Orthorhombic Ta5NbN6 from first principles

The starting structure is that of TaN (P-6m2), with 1/6 of the Ta replaced by Nb in one ordered arrangement.

r2SCAN: meta-GGA DFT (VASP), gave the structure
PET-OMAD-S: machine-learned potential, relaxed for itself

Computing times, on virtual CPUs of a shared Intel Xeon server
Method | k-points | One run
r2SCAN (VASP) | 12×4×7 | not given
r2SCAN (GPAW) | 12×4×7 | 8.6 min on 8 CPUs
revTPSS (VASP) | 12×4×7 | not given
PET-OMAD-S | n/a | under 1 s on 1 CPU
One run is the wall time to compute the 12-atom cell from scratch, at fixed geometry with those k-points, plus any analysis of its bands, orbitals and charges, which differs between methods.

The density of states is a broadened average over interpolated bands, and can be 20% or more from the value at the Fermi level itself.

Method | Formation energy (eV/atom) | Volume per atom (Å³) | Bulk modulus (GPa) | Density of states within 0.4 eV of E_F (states/eV per atom)
r2SCAN | −1.357 | 10.82 | n/a | 0.05
PET-OMAD-S | −1.357 | 10.64 | 312 | n/a

It has no band gap in r2SCAN, and the states at the Fermi level are mainly Ta d.

At 0 K, PET-OMAD-S finds no imaginary vibration in a supercell of 48 atoms.

{"space_group": "Pmm2 (No. 25)", "abc_angstrom": [2.943, 8.662, 5.097], "angles": [90, 90, 90], "sites": [["N", "2h", 0.5, 0.1668, 0.1646], ["N", "1d", 0.5, 0.5, 0.1668], ["N", "2g", 0, 0.1675, 0.6687], ["N", "1b", 0, 0.5, 0.6666], ["Nb", "1c", 0.5, 0, 0.5009], ["Ta", "1a", 0, 0, 0.999], ["Ta", "2g", 0, 0.3335, 0], ["Ta", "2h", 0.5, 0.333, 0.5001]]}